W2ReTe4Se2 (P3m1)

This crystal was modelled from W2MnS4Se2 (P3m1) by replacing S by Te, then replacing Mn by Re.

The geometry is from r2SCAN+rVV10 (our DFT code, 500 eV cutoff) under symmetry constraints. Single-point runs followed with the hybrid HSE06 (our DFT code). Values from rVV10 (our DFT code) follow a separate relaxation.

Computing times, on virtual CPUs of a shared AMD EPYC server
Method | k-points | One run
r2SCAN+rVV10 (our DFT code) | 10×10×2 | 1.8 min on 2 CPUs
r2SCAN+rVV10 (VASP) | 10×10×2 | not given
rVV10 (our DFT code) | 10×10×2 | 1.9 min on 1 CPU
r2SCAN+rVV10 (VASP, second run) | 10×10×2 | not given
MS-PBEl (VASP) | 10×10×2 | not given
HSE06 (our DFT code) | 10×10×2 | 96 s on 16 CPUs
One run is the wall time to compute the 9-atom cell from scratch, at fixed geometry with those k-points, plus any analysis of its bands, orbitals and charges, which differs between methods.

A machine-learned potential finds that this structure, once disturbed, distorts and gains at least 17 meV per atom. r2SCAN+rVV10 tends to overstate a metal's moments. HSE06 tends to make a metal's bands too wide and its moments too large, so a GGA is often nearer to measurement. The density of states is a broadened average over interpolated bands, and can be 20% or more from the value at the Fermi level itself. The spins were started parallel, and another order may lie lower.

The crystal is trigonal (P3m1). Its primitive cell in extended XYZ format, in Å:
9
Lattice="3.4955 0 0 -1.7478 3.0272 0 0 0 21.1721" pbc="T T T"
Te 0 0 12.624
Te 0 0 16.257
Te 0 2.018 5.475
Te 0 2.018 9.108
Re 0 0 21.102
Se 0 2.018 1.444
Se 0 2.018 19.587
W 0 0 7.291
W 0 2.018 14.441

Property | Method and value
Formation energy (eV/atom) | r2SCAN+rVV10 gives −0.083, rVV10 gives 0.029
Spin moment per atom (μB) | r2SCAN+rVV10 gives 0.03, HSE06 gives 0.05, rVV10 gives 0.01
Volume per atom (Å³) | r2SCAN+rVV10 gives 24.89, rVV10 gives 25.69
Density of states at E_F (states/eV per atom) | r2SCAN+rVV10 gives 0.20, HSE06 gives 0.13, rVV10 gives 0.26

It has no band gap in r2SCAN+rVV10, and the states at the Fermi level are mainly Re d. It has none in HSE06 either. With 13×13×3 k-points in place of 10×10×2, r2SCAN+rVV10 gives a spin moment per atom of 0.06 μB. OFR2 in the program VASP has no result, as it failed a test of convergence.